Relaxed structures: HfTi2C

One point defect at a time was put into HfTi2C: Ti vacancy; Hf vacancy; O interstitial. The perfect cell has 36 atoms. Its lattice was held, and the atoms relaxed.

A neutral Ti vacancy in HfTi2C (Cmmm), 36-atom cell, relaxed in r2SCAN:
{"group": "Amm2", "cell": {"a": 9.265, "b": 13.849, "c": 8.761}, "sites": [["C", "2b", 0.5, 0, 0.8318], ["C", "4c", 0.1739, 0, 0.8378], ["C", "4e", 0.5, 0.1665, 0.3331], ["C", "8f", 0.1645, 0.1656, 0.3358], ["Hf", "2b", 0.5, 0, 0.3291], ["Hf", "4c", 0.1696, 0, 0.3173], ["Hf", "4e", 0.5, 0.1672, 0.8342], ["Hf", "8f", 0.1662, 0.1667, 0.8382], ["Ti", "2a", 0, 0, 0.9813], ["Ti", "4c", 0.3294, 0, 0.6711], ["Ti", "4c", 0.3371, 0, 0.9983], ["Ti", "4d", 0, 0.1548, 0.4984], ["Ti", "4d", 0, 0.1716, 0.1717], ["Ti", "8f", 0.3339, 0.1692, 0.1731], ["Ti", "8f", 0.3344, 0.1671, 0.4936]]}

A neutral Ti vacancy in HfTi2C (Cmmm), 36-atom cell, relaxed in PBEsol:
{"group": "Amm2", "cell": {"a": 9.184, "b": 13.731, "c": 8.67}, "sites": [["C", "2b", 0.5, 0, 0.8306], ["C", "4c", 0.1724, 0, 0.8367], ["C", "4e", 0.5, 0.1665, 0.3332], ["C", "8f", 0.1644, 0.1658, 0.3359], ["Hf", "2b", 0.5, 0, 0.3296], ["Hf", "4c", 0.1697, 0, 0.318], ["Hf", "4e", 0.5, 0.1672, 0.8335], ["Hf", "8f", 0.1661, 0.1667, 0.8383], ["Ti", "2a", 0, 0, 0.9841], ["Ti", "4c", 0.3287, 0, 0.6691], ["Ti", "4c", 0.3371, 0, 0.9983], ["Ti", "4d", 0, 0.1537, 0.4999], ["Ti", "4d", 0, 0.1714, 0.1709], ["Ti", "8f", 0.3336, 0.1687, 0.1721], ["Ti", "8f", 0.3343, 0.1671, 0.4951]]}

A neutral Hf vacancy in HfTi2C (Cmmm), 36-atom cell, relaxed in r2SCAN:
{"group": "Cmmm", "cell": {"a": 8.761, "b": 13.849, "c": 9.265}, "sites": [["C", "2b", 0, 0.5, 0], ["C", "4i", 0, 0.1682, 0], ["C", "4l", 0, 0.5, 0.3336], ["C", "8n", 0, 0.1652, 0.3287], ["Hf", "4i", 0, 0.3355, 0], ["Hf", "4k", 0, 0, 0.3368], ["Hf", "8n", 0, 0.332, 0.3342], ["Ti", "4h", 0.1626, 0.5, 0.5], ["Ti", "8o", 0.1584, 0.5, 0.1673], ["Ti", "8q", 0.1608, 0.1663, 0.5], ["Ti", "16r", 0.1613, 0.1677, 0.1639]]}

A neutral Hf vacancy in HfTi2C (Cmmm), 36-atom cell, relaxed in PBEsol:
{"group": "Cmmm", "cell": {"a": 8.67, "b": 13.731, "c": 9.184}, "sites": [["C", "2b", 0, 0.5, 0], ["C", "4i", 0, 0.167, 0], ["C", "4l", 0, 0.5, 0.3334], ["C", "8n", 0, 0.1653, 0.3296], ["Hf", "4i", 0, 0.3346, 0], ["Hf", "4k", 0, 0, 0.3355], ["Hf", "8n", 0, 0.3321, 0.3342], ["Ti", "4h", 0.1637, 0.5, 0.5], ["Ti", "8o", 0.1597, 0.5, 0.167], ["Ti", "8q", 0.162, 0.1662, 0.5], ["Ti", "16r", 0.1623, 0.1676, 0.1643]]}

A neutral O interstitial in HfTi2C (Cmmm), 36-atom cell, relaxed in r2SCAN:
{"group": "P2/m", "cell": {"a": 8.194, "b": 9.265, "c": 8.194, "beta": 115.37}, "sites": [["C", "1d", 0.5, 0, 0], ["C", "2j", 0.5, 0.3334, 0], ["C", "2m", 0.1515, 0, 0.3271], ["C", "4o", 0.1675, 0.333, 0.3347], ["Hf", "1c", 0, 0, 0.5], ["Hf", "2k", 0, 0.3342, 0.5], ["Hf", "2m", 0.3487, 0, 0.1845], ["Hf", "4o", 0.3367, 0.3335, 0.1701], ["O", "1g", 0.5, 0, 0.5], ["Ti", "2n", 0.006, 0.5, 0.1721], ["Ti", "2n", 0.3278, 0.5, 0.4954], ["Ti", "2n", 0.3375, 0.5, 0.84], ["Ti", "4o", 0.0072, 0.1681, 0.1714], ["Ti", "4o", 0.3273, 0.1651, 0.4983], ["Ti", "4o", 0.3372, 0.1675, 0.8414]]}

A neutral O interstitial in HfTi2C (Cmmm), 36-atom cell, relaxed in PBEsol:
{"group": "P2/m", "cell": {"a": 8.12, "b": 9.184, "c": 8.12, "beta": 115.46}, "sites": [["C", "1d", 0.5, 0, 0], ["C", "2j", 0.5, 0.3337, 0], ["C", "2m", 0.1518, 0, 0.3269], ["C", "4o", 0.1672, 0.3331, 0.3343], ["Hf", "1c", 0, 0, 0.5], ["Hf", "2k", 0, 0.3339, 0.5], ["Hf", "2m", 0.3479, 0, 0.1831], ["Hf", "4o", 0.3362, 0.3337, 0.1697], ["O", "1g", 0.5, 0, 0.5], ["Ti", "2n", 0.0048, 0.5, 0.1706], ["Ti", "2n", 0.3285, 0.5, 0.496], ["Ti", "2n", 0.3367, 0.5, 0.8388], ["Ti", "4o", 0.0053, 0.1683, 0.1697], ["Ti", "4o", 0.3272, 0.1649, 0.4985], ["Ti", "4o", 0.3362, 0.1676, 0.8406]]}
